Computed properties of Mg2Pb5S7 (R-3m)

The starting structure is that of PbS (Fm-3m), with 2/7 of the Pb replaced by Mg in one ordered arrangement.

Method
VASP relaxed the cell in PBEsol, with PBE PAW potentials (Mg, S, Pb_d), a 450 eV cutoff, Gaussian smearing of 0.1 eV. That geometry also served for r2SCAN (VASP). A copy was also relaxed with the machine-learned potential MACE-MPA-0.

Computing times, on virtual CPUs of a shared server
Method | k-points | One run
PBEsol (VASP) | 8×8×8 | 2.9 min on 16 CPUs
r2SCAN (VASP) | 8×8×8 | 25 min on 8 CPUs
MACE-MPA-0 | n/a | under 1 s on 1 CPU
One run is the wall time to compute the 14-atom cell from scratch, at fixed geometry with those k-points, plus any analysis of its bands, orbitals and charges, which differs between methods.

Spin-orbit coupling is left out of the properties listed below, though the crystal holds Pb. The formation energy's elemental references include the S8 molecule.

Structure
The crystal is trigonal, R-3m (No. 166, hexagonal axes), with a = 4.011 Å, c = 70.207 Å. Its sites are Mg 6c (0, 0, 0.3535); S 6c (0, 0, 0.2939), 6c (0, 0, 0.4241), 6c (0, 0, 0.1414), 3a (0, 0, 0); Pb 6c (0, 0, 0.0655), 6c (0, 0, 0.2173), 3b (0, 0, 1/2). Mg has 6 S at 2.68 to 2.72 Å; Pb has 6 S at 2.92 to 2.95 Å.

Stability
At 0 K, MACE-MPA-0 finds no imaginary vibration in a supercell of 56 atoms.

Properties
Property | Method and value
Band gap (eV) | PBEsol gives 0.00, r2SCAN gives 0.31
Formation energy (eV/atom) | PBEsol gives −0.770, MACE-MPA-0 gives −0.739
Volume per atom (Å³) | PBEsol gives 23.28, MACE-MPA-0 gives 24.38
Bulk modulus (GPa) | MACE-MPA-0 gives 54

It has no band gap in PBEsol.